Relaxed structures: CaYTeSe

Films of CaYTeSe with (11-20) faces were cut to different thicknesses. Each has the bulk's composition, and bare surfaces. The in-plane lattice was held at the bulk's, and all atoms relaxed.

CaYTeSe (R3m), relaxed in PBEsol (Quantum ESPRESSO):
{"group": "R3m", "cell": {"a": 4.174, "c": 21.018}, "sites": [["Ca", "3a", 0, 0, 0.9998], ["Se", "3a", 0, 0, 0.7433], ["Te", "3a", 0, 0, 0.2407], ["Y", "3a", 0, 0, 0.4855]]}

The (11-20) surface of CaYTeSe (R3m), 4.2 Å film, relaxed in r2SCAN (VASP):
8
Lattice="7.5067 -0.0096 0 -2.3834 6.9421 0 0 0 15.0879" pbc="T T F"
Te 1.502 1.682 6.065
Se 3.934 5.332 6.523
Ca -1.081 3.628 6.777
Y 1.566 6.911 7.002
Y 2.758 3.44 8.085
Ca 0.111 0.157 8.311
Se 5.126 1.861 8.565
Te 0.311 5.153 9.022

The (11-20) surface of CaYTeSe (R3m), 4.2 Å film, relaxed in PBEsol (Quantum ESPRESSO):
8
Lattice="7.4089 -0.0046 0 -2.3479 6.8386 0 0 0 15.0879" pbc="T T F"
Te 1.476 1.659 6.083
Se 3.896 5.257 6.511
Ca -1.068 3.568 6.778
Y 1.553 6.816 7.003
Y 2.727 3.396 8.085
Ca 0.106 0.149 8.31
Se 5.07 1.838 8.577
Te 0.302 5.078 9.005

The (11-20) surface of CaYTeSe (R3m), 6.3 Å film, relaxed in r2SCAN (VASP):
12
Lattice="7.5067 -0.0096 0 -2.3834 6.9421 0 0 0 17.1758" pbc="T T F"
Te 1.55 1.783 6.261
Ca 6.283 3.481 6.536
Se 3.919 5.271 6.526
Y 4.048 0.054 6.771
Ca 0.085 0.079 8.588
Se 5.197 1.845 8.588
Y 2.82 3.539 8.588
Te 0.225 5.176 8.588
Y 4.048 0.054 10.405
Ca 6.283 3.481 10.64
Se 3.919 5.271 10.65
Te 1.55 1.783 10.915

The (11-20) surface of CaYTeSe (R3m), 6.3 Å film, relaxed in PBEsol (Quantum ESPRESSO):
12
Lattice="7.4089 -0.0046 0 -2.3479 6.8386 0 0 0 17.1758" pbc="T T F"
Te 1.531 1.761 6.283
Ca 6.205 3.444 6.549
Se 3.876 5.202 6.53
Y 3.989 0.046 6.798
Ca 0.088 0.078 8.588
Se 5.14 1.818 8.588
Y 2.788 3.489 8.588
Te 0.212 5.085 8.588
Y 3.989 0.046 10.378
Ca 6.205 3.444 10.627
Se 3.876 5.202 10.646
Te 1.531 1.761 10.893

The (11-20) surface of CaYTeSe (R3m), 8.4 Å film, relaxed in r2SCAN (VASP):
16
Lattice="7.5067 -0.0096 0 -2.3834 6.9421 0 0 0 19.2637" pbc="T T F"
Te 1.588 1.79 6.198
Se 3.887 5.257 6.427
Ca 6.286 3.466 6.603
Y 4.052 0.071 6.842
Ca 0.037 0.042 8.374
Y 2.842 3.554 8.52
Te 0.235 5.2 8.637
Se 5.19 1.833 8.677
Te 1.426 1.729 10.626
Se 3.998 5.304 10.586
Y 4.034 0.083 10.743
Ca -1.155 3.513 10.89
Y 2.86 3.542 12.422
Ca 7.477 -0.005 12.661
Se 5.079 1.786 12.837
Te 0.397 5.261 13.065

The (11-20) surface of CaYTeSe (R3m), 8.4 Å film, relaxed in PBEsol (Quantum ESPRESSO):
16
Lattice="7.4089 -0.0046 0 -2.3479 6.8386 0 0 0 19.2637" pbc="T T F"
Te 1.559 1.769 6.24
Se 3.837 5.185 6.447
Ca 6.217 3.442 6.652
Y 3.986 0.065 6.891
Ca 0.038 0.032 8.39
Y 2.809 3.501 8.533
Se 5.14 1.806 8.686
Te 0.23 5.118 8.678
Te 1.404 1.699 10.586
Se 3.966 5.225 10.577
Y 3.983 0.081 10.731
Ca -1.136 3.451 10.873
Y 2.812 3.484 12.373
Ca 7.391 0.022 12.612
Se 5.011 1.766 12.817
Te 0.385 5.189 13.024
